Relaxed structures: KMgCuS2

One point defect at a time was put into KMgCuS2: Mg vacancy; Cu-on-Mg antisite; Cu vacancy. The perfect cell has 40 atoms. Its lattice was held, and the atoms relaxed.

KMgCuS2 (P2/c), relaxed in r2SCAN:
{"group": "P2/c", "cell": {"a": 7.116, "b": 5.381, "c": 6.44, "beta": 106.69}, "sites": [["Cu", "2b", 0.5, 0.5, 0], ["K", "2e", 0, 0.2763, 0.25], ["Mg", "2f", 0.5, 0.0045, 0.75], ["S", "4g", 0.2816, 0.2159, 0.9325]]}

A neutral Mg vacancy in KMgCuS2 (P2/c), 40-atom cell, spin-polarized, relaxed in r2SCAN:
39
Lattice="-5.3134 5.3809 -6.1278 5.3134 5.381 6.1278 8.9187 0 -6.2366" pbc="T T T"
S 4.763 4.271 -9.81
Cu 6.228 2.81 -9.312
Mg 5.722 5.462 -7.79
K 2.254 3.781 -7.725
Mg -1.215 5.472 -7.664
Cu 5.827 2.453 -6.735
S 3.809 6.444 -6.568
Cu 5.273 7.944 -6.207
S 6.733 4.251 -5.856
S 6.752 9.434 -5.905
S -0.26 4.273 -5.647
K 8.468 1.492 -4.806
K 8.546 6.857 -4.809
Mg 4.835 5.267 -4.64
Mg -2.207 5.386 -4.608
K 1.351 6.872 -4.523
S 10.034 4.213 -3.727
S 3.087 9.639 -3.469
S 3.068 4.05 -3.425
Cu 4.549 2.562 -3.13
S 6.013 1.064 -2.761
S 5.78 6.535 -2.723
S -1.32 6.623 -2.665
Cu 4.002 7.839 -2.606
Mg 11.046 5.203 -1.764
K 0.35 9.447 -1.762
K 7.568 3.839 -1.598
Mg 4.092 5.198 -1.44
K 0.55 4.068 -1.326
S 2.336 6.923 -1.155
S 9.355 6.538 -0.48
S 2.223 1.25 -0.42
Cu 3.592 8.192 -0.022
Cu 3.538 2.796 0.333
S 5.098 4.216 0.531
Mg 10.299 5.272 1.437
K 6.574 6.861 1.625
Cu 2.665 2.784 2.729
S 3.89 6.919 4.172

A neutral Mg vacancy in KMgCuS2 (P2/c), 40-atom cell, spin-polarized, relaxed in PBEsol:
39
Lattice="-5.2895 5.2644 -6.1388 5.2893 5.2651 6.1395 8.8623 -0.0006 -6.2343" pbc="T T T"
S 4.758 4.115 -9.653
Cu 6.181 2.696 -8.922
K 2.233 3.763 -7.733
Mg -1.262 5.397 -7.732
Mg 5.729 5.404 -7.736
S 3.79 6.378 -6.543
Cu 5.419 2.615 -6.419
Cu 5.249 7.844 -6.082
S 6.767 9.298 -5.857
S -0.292 4.112 -5.813
S 6.741 4.181 -5.802
K 8.391 1.429 -4.823
K 8.571 6.716 -4.719
Mg -2.198 5.119 -4.617
Mg 4.839 5.218 -4.607
K 1.364 6.694 -4.505
S 10.012 4.083 -3.675
S 2.986 4.035 -3.466
S 3.015 9.444 -3.528
Cu 4.501 2.58 -3.227
Cu 4.342 7.88 -2.919
S 5.964 1.114 -2.781
S -1.244 6.427 -2.722
S 5.833 6.373 -2.644
Mg 11.077 5.176 -1.744
K 0.387 9.147 -1.708
K 7.523 3.764 -1.592
K 0.506 3.884 -1.382
Mg 3.967 5.179 -1.442
S 2.051 6.567 -0.776
S 9.213 6.375 -0.545
S 2.137 1.157 -0.376
Cu 3.575 7.959 -0.408
Cu 3.485 2.676 0.319
S 5.032 4.082 0.489
Mg 10.205 5.224 1.419
K 6.471 6.716 1.536
Cu 2.706 2.684 2.709
S 4.13 6.569 3.831

A neutral Cu-on-Mg antisite in KMgCuS2 (P2/c), 40-atom cell, spin-polarized, relaxed in r2SCAN:
40
Lattice="-5.3134 5.3809 -6.1278 5.3134 5.381 6.1278 8.9187 0 -6.2366" pbc="T T T"
S 4.896 4.155 -9.691
Mg 5.831 5.417 -7.764
K 2.253 3.874 -7.728
Mg -1.324 5.416 -7.691
S 3.937 6.557 -6.645
Cu 5.347 2.692 -6.128
Cu 5.335 8.083 -6.114
S -0.389 4.154 -5.764
S 6.798 4.224 -5.813
S 6.795 9.606 -5.783
Mg 4.907 5.366 -4.677
K 8.489 6.85 -4.677
K 1.327 6.87 -4.69
K 8.493 1.49 -4.638
Mg -2.206 5.358 -4.609
S 10.185 4.323 -3.635
S 3.025 4.224 -3.544
S 3.023 9.605 -3.516
Cu 4.484 2.702 -3.208
Cu 4.475 8.073 -3.207
S 5.883 1.176 -2.681
S 5.878 6.542 -2.718
S -1.242 6.595 -2.69
K 0.442 3.873 -1.567
K 7.567 3.943 -1.6
Mg 3.988 5.403 -1.564
Mg 11.145 5.401 -1.636
K 0.46 9.253 -1.524
S 9.255 6.543 -0.483
S 2.144 1.214 -0.402
S 2.095 6.414 -0.363
Cu 3.468 2.798 0.203
Cu 3.467 7.961 0.183
S 4.948 4.323 0.434
Cu 3.107 5.37 1.518
Mg 10.227 5.368 1.477
K 6.644 6.849 1.477
Cu 2.748 2.799 2.831
Cu 2.747 7.961 2.856
S 4.119 6.414 3.4

A neutral Cu-on-Mg antisite in KMgCuS2 (P2/c), 40-atom cell, spin-polarized, relaxed in PBEsol (doubtful: it relaxed to a cell whose proportions differ from the given one's by over 8%):
40
Lattice="-5.2895 5.2644 -6.1388 5.2893 5.2651 6.1395 8.8623 -0.0006 -6.2343" pbc="T T T"
S 4.839 4.052 -9.689
Mg 5.793 5.306 -7.765
K 2.233 3.787 -7.733
Mg -1.326 5.303 -7.7
S 3.877 6.425 -6.65
Cu 5.291 2.634 -6.068
Cu 5.28 7.911 -6.053
S -0.373 4.052 -5.776
S 6.781 4.129 -5.811
S 6.78 9.397 -5.776
Mg 4.873 5.254 -4.68
K 1.305 6.727 -4.699
K 8.432 6.704 -4.672
K 8.45 1.463 -4.628
Mg -2.198 5.244 -4.616
S 10.112 4.238 -3.636
S 2.975 4.132 -3.549
S 2.976 9.394 -3.517
Cu 4.473 2.647 -3.266
Cu 4.467 7.899 -3.267
S 5.878 1.16 -2.676
S 5.872 6.403 -2.715
S -1.206 6.46 -2.692
K 0.423 3.777 -1.587
K 7.522 3.86 -1.594
Mg 3.961 5.287 -1.563
Mg 11.084 5.284 -1.625
K 0.47 9.042 -1.505
S 9.173 6.403 -0.474
S 2.099 1.194 -0.402
S 2.053 6.253 -0.343
Cu 3.421 2.755 0.235
Cu 3.441 7.765 0.231
S 4.933 4.24 0.448
Cu 3.091 5.259 1.523
Mg 10.172 5.258 1.492
K 6.613 6.705 1.486
Cu 2.763 2.756 2.807
Cu 2.74 7.766 2.82
S 4.129 6.253 3.389

A neutral Cu vacancy in KMgCuS2 (P2/c), 40-atom cell, spin-polarized, relaxed in r2SCAN:
{"group": "P-1", "cell": {"a": 9.733, "b": 9.733, "c": 10.883, "alpha": 85.03, "beta": 85.03, "gamma": 67.12}, "sites": [["Cu", "1f", 0.5, 0, 0.5], ["Cu", "2i", 0.1383, 0.6374, 0.227], ["Cu", "2i", 0.2418, 0.7424, 0.0175], ["Cu", "2i", 0.384, 0.8887, 0.7215], ["K", "2i", 0.0471, 0.3309, 0.1309], ["K", "2i", 0.2099, 0.9315, 0.3705], ["K", "2i", 0.3006, 0.5811, 0.6229], ["K", "2i", 0.4446, 0.1767, 0.8775], ["Mg", "2i", 0.0705, 0.054, 0.8736], ["Mg", "2i", 0.1652, 0.2157, 0.626], ["Mg", "2i", 0.2999, 0.3337, 0.3798], ["Mg", "2i", 0.4425, 0.433, 0.1264], ["S", "2i", 0.0437, 0.3526, 0.4394], ["S", "2i", 0.0818, 0.3049, 0.8349], ["S", "2i", 0.1594, 0.9593, 0.6648], ["S", "2i", 0.1784, 0.9641, 0.0766], ["S", "2i", 0.3188, 0.5358, 0.9284], ["S", "2i", 0.3426, 0.5652, 0.3198], ["S", "2i", 0.4082, 0.1957, 0.1891], ["S", "2i", 0.4199, 0.2166, 0.5749]]}

A neutral Cu vacancy in KMgCuS2 (P2/c), 40-atom cell, spin-polarized, relaxed in PBEsol (doubtful: it relaxed to a cell whose proportions differ from the given one's by over 8%):
{"group": "P-1", "cell": {"a": 9.663, "b": 9.664, "c": 10.835, "alpha": 85.29, "beta": 85.28, "gamma": 66.02}, "sites": [["Cu", "1f", 0.5, 0, 0.5], ["Cu", "2i", 0.1385, 0.6384, 0.2252], ["Cu", "2i", 0.2403, 0.7415, 0.0201], ["Cu", "2i", 0.3871, 0.8922, 0.7155], ["K", "2i", 0.0469, 0.3312, 0.1312], ["K", "2i", 0.2085, 0.9331, 0.3706], ["K", "2i", 0.3015, 0.5833, 0.6226], ["K", "2i", 0.4458, 0.1766, 0.8769], ["Mg", "2i", 0.0733, 0.0515, 0.8733], ["Mg", "2i", 0.163, 0.2189, 0.6259], ["Mg", "2i", 0.2981, 0.3356, 0.3797], ["Mg", "2i", 0.4441, 0.4307, 0.1263], ["S", "2i", 0.0389, 0.359, 0.4388], ["S", "2i", 0.0828, 0.3054, 0.8378], ["S", "2i", 0.1595, 0.9595, 0.6615], ["S", "2i", 0.1787, 0.9648, 0.0796], ["S", "2i", 0.3173, 0.5353, 0.9268], ["S", "2i", 0.3431, 0.5672, 0.3208], ["S", "2i", 0.4071, 0.1935, 0.1882], ["S", "2i", 0.4209, 0.2179, 0.5765]]}
